Tetragonal TaPdPtNi from first principles

TaPdPtNi was modelled from TaPt2Ni (I4/mmm) by making a 1 + 1 superlattice of Pt and Pd (001) planes.

Method
VASP relaxed the cell in r2SCAN, with PBE PAW potentials (Ni, Pd, Ta_pv, Pt), a 450 eV cutoff, Gaussian smearing of 0.1 eV. A copy was also relaxed with the machine-learned potential SevenNet-0 and BEEF-vdW (VASP).

Computing times, on virtual CPUs of a shared Intel Xeon server
Method | k-points | One run
r2SCAN (VASP) | 9×9×5 | 2.1 min on 4 CPUs
BEEF-vdW (VASP) | 9×9×5 | 2 min on 1 CPU
r2SCAN+rVV10 (VASP) | 9×9×5 | 2.2 min on 8 CPUs
SevenNet-0 | n/a | under 1 s on 1 CPU
One run is the wall time to compute the 8-atom cell from scratch, at fixed geometry with those k-points, plus any analysis of its bands, orbitals and charges, which differs between methods.

The properties listed below are for a state with no moment on Ni. Optical values are for the mean permittivity over polarisations, from direct transitions, broadened by 0.1 eV or more, and lack excitons, local fields and phonons. They have a k-mesh of their own (14×14×8), which can leave them a few per cent off. Free electrons have Gaussian fillings of 0.2 eV here, and an assumed damping of 0.1 eV. In tests on known metals, the reflectance of orange or red light was typically 5 points off, but up to 30 in coloured ones such as copper and gold. In tests on known crystals, the index and extinction at 193 nm were typically 0.1 off, and at times 0.6. BEEF-vdW is a GGA with nonlocal correlation for dispersion forces, fitted with surface chemistry in mind. The density of states is a broadened average over interpolated bands, and can be 20% or more from the value at the Fermi level itself.

Structure
The crystal is tetragonal (P4/nmm). Its primitive cell in extended XYZ format, in Å:
8
Lattice="3.8374 0 0 0 3.8374 0 0 0 7.8218" pbc="T T T"
Ni 1.919 1.919 7.803
Ni 0 0 3.93
Ta 0 0 0.004
Ta 1.919 1.919 3.907
Pd 0 1.919 1.955
Pd 1.919 0 1.955
Pt 1.919 0 5.866
Pt 0 1.919 5.866

Stability
At 0 K, SevenNet-0 finds no imaginary vibration in a supercell of 32 atoms.

Properties
Formation energy (eV/atom): r2SCAN gives −0.541, SevenNet-0 gives −0.537, BEEF-vdW gives −0.491
Volume per atom (Å³): r2SCAN gives 14.40, SevenNet-0 gives 14.75, BEEF-vdW gives 14.86
Reflectance at 589 nm (%): r2SCAN gives 55.3, BEEF-vdW gives 58.0
Refractive index at 589 nm: r2SCAN gives 5.14, BEEF-vdW gives 4.94
Extinction coefficient at 193 nm: r2SCAN gives 2.22, BEEF-vdW gives 2.27
Bulk modulus (GPa): SevenNet-0 gives 206
Density of states within 0.4 eV of E_F (states/eV per atom): r2SCAN gives 0.45, BEEF-vdW gives 0.50

It has no band gap in r2SCAN.